Relaxed structures: CaRuP

The outermost plane of Ca on both faces of a (100) film of CaRuP was replaced by Mg, Sr or La. The film has 18 atoms in its cell. They relaxed, at the in-plane lattice that an earlier step gave it.

A (100) film of CaRuP, about 12 Å thick (on the ordered crystal's own axes), relaxed in PBEsol:
18
Lattice="4.0231 0 0 0 6.7877 0 0 0 23.0599" pbc="T T F"
Ca 2.012 1.956 6.119
P 2.012 5.69 6.476
Ru 0 0 6.632
Ca 0 4.489 8.348
P 0 1.272 8.545
Ru 2.012 0.063 8.555
Ca 2.012 2.281 10.532
P 2.012 5.571 10.514
Ru 0 6.775 10.531
Ru 2.012 0.013 12.529
P 0 1.217 12.546
Ca 0 4.506 12.528
P 2.012 5.516 14.515
Ru 0 6.725 14.505
Ca 2.012 2.298 14.711
Ru 2.012 0 16.428
P 0 1.097 16.584
Ca 0 4.831 16.941

A (100) film of CaRuP, about 12 Å thick (on the ordered crystal's own axes), relaxed in r2SCAN:
18
Lattice="4.0231 0 0 0 6.7877 0 0 0 23.0599" pbc="T T F"
Ca 2.012 1.918 5.966
P 2.012 5.706 6.408
Ru 0 0.02 6.593
Ca 0 4.493 8.278
Ru 2.012 0.075 8.524
P 0 1.281 8.521
Ca 2.012 2.279 10.514
P 2.012 5.574 10.497
Ru 0 6.775 10.523
Ru 2.012 0.013 12.537
Ca 0 4.509 12.546
P 0 1.213 12.562
P 2.012 5.506 14.539
Ru 0 6.713 14.536
Ca 2.012 2.294 14.782
Ru 2.012 6.768 16.467
P 0 1.082 16.652
Ca 0 4.87 17.094

A (100) film of CaRuP, about 12 Å thick (on the ordered crystal's own axes), with Mg for the outermost Ca, relaxed in PBEsol:
18
Lattice="4.0231 0 0 0 6.7877 0 0 0 23.8227" pbc="T T F"
Mg 2.012 2.092 6.898
P 2.012 5.771 6.891
Ru 0 0.155 6.997
Ca 0 4.467 8.621
Ru 2.012 0.057 8.954
P 0 1.278 8.992
Ca 2.012 2.304 10.917
P 2.012 5.548 10.903
Ru 0 6.753 10.923
Ru 2.012 0.035 12.899
P 0 1.24 12.919
Ca 0 4.483 12.905
P 2.012 5.51 14.831
Ru 0 6.731 14.869
Ca 2.012 2.321 15.202
Ru 2.012 6.633 16.825
P 0 1.017 16.932
Mg 0 4.695 16.924

A (100) film of CaRuP, about 12 Å thick (on the ordered crystal's own axes), with Mg for the outermost Ca, relaxed in r2SCAN:
18
Lattice="4.0231 0 0 0 6.7877 0 0 0 23.8227" pbc="T T F"
Mg 2.012 2.054 6.727
P 2.012 5.813 6.833
Ru 0 0.204 6.958
Ca 0 4.451 8.51
Ru 2.012 0.073 8.929
P 0 1.291 8.973
Ca 2.012 2.304 10.905
P 2.012 5.551 10.888
Ru 0 6.748 10.913
Ru 2.012 0.04 12.91
P 0 1.236 12.935
Ca 0 4.484 12.918
P 2.012 5.497 14.85
Ru 0 6.715 14.894
Ca 2.012 2.337 15.312
Ru 2.012 6.584 16.865
P 0 0.975 16.99
Mg 0 4.734 17.096

A (100) film of CaRuP, about 12 Å thick (on the ordered crystal's own axes), with Sr for the outermost Ca, relaxed in PBEsol:
18
Lattice="4.0231 0 0 0 6.7877 0 0 0 23.8227" pbc="T T F"
Sr 2.012 2.067 6.384
P 2.012 5.607 6.891
Ru 0 6.713 7.004
Ca 0 4.48 8.791
Ru 2.012 0.051 8.927
P 0 1.254 8.896
Ca 2.012 2.27 10.912
P 2.012 5.577 10.895
Ru 0 6.786 10.908
Ru 2.012 0.002 12.915
P 0 1.211 12.927
Ca 0 4.518 12.911
P 2.012 5.534 14.927
Ru 0 6.737 14.896
Ca 2.012 2.308 15.032
Ru 2.012 0.075 16.819
P 0 1.181 16.932
Sr 0 4.721 17.439

A (100) film of CaRuP, about 12 Å thick (on the ordered crystal's own axes), with Sr for the outermost Ca, relaxed in r2SCAN:
18
Lattice="4.0231 0 0 0 6.7877 0 0 0 23.8227" pbc="T T F"
Sr 2.012 2.05 6.254
P 2.012 5.614 6.823
Ru 0 6.724 6.961
Ca 0 4.488 8.734
Ru 2.012 0.059 8.895
P 0 1.261 8.868
Ca 2.012 2.265 10.893
P 2.012 5.578 10.881
Ru 0 6.787 10.9
Ru 2.012 0.001 12.923
P 0 1.21 12.941
Ca 0 4.523 12.929
Ru 0 6.729 14.927
P 2.012 5.527 14.955
Ca 2.012 2.3 15.089
Ru 2.012 0.064 16.862
P 0 1.173 16.999
Sr 0 4.738 17.568

A (100) film of CaRuP, about 12 Å thick (on the ordered crystal's own axes), with La for the outermost Ca, relaxed in PBEsol:
18
Lattice="4.0231 0 0 0 6.7877 0 0 0 23.8227" pbc="T T F"
La 2.012 1.848 6.489
P 2.012 5.65 6.853
Ru 0 0.017 7.008
Ca 0 4.521 8.763
Ru 2.012 0.094 8.919
P 0 1.322 8.943
Ru 0 0.015 10.901
Ca 2.012 2.3 10.924
P 2.012 5.577 10.903
P 0 1.211 12.92
Ca 0 4.488 12.899
Ru 2.012 6.773 12.922
P 2.012 5.466 14.88
Ru 0 6.694 14.904
Ca 2.012 2.267 15.059
Ru 2.012 6.771 16.815
P 0 1.138 16.97
La 0 4.94 17.333

A (100) film of CaRuP, about 12 Å thick (on the ordered crystal's own axes), with La for the outermost Ca, relaxed in r2SCAN:
18
Lattice="4.0231 0 0 0 6.7877 0 0 0 23.8227" pbc="T T F"
La 2.012 1.821 6.367
P 2.012 5.629 6.811
Ru 0 0.021 6.959
Ca 0 4.523 8.733
Ru 2.012 0.103 8.879
P 0 1.334 8.911
Ru 0 0.025 10.889
Ca 2.012 2.293 10.92
P 2.012 5.583 10.886
P 0 1.204 12.937
Ca 0 4.495 12.903
Ru 2.012 6.762 12.933
P 2.012 5.454 14.911
Ru 0 6.685 14.944
Ca 2.012 2.265 15.09
Ru 2.012 6.767 16.863
P 0 1.159 17.011
La 0 4.967 17.455
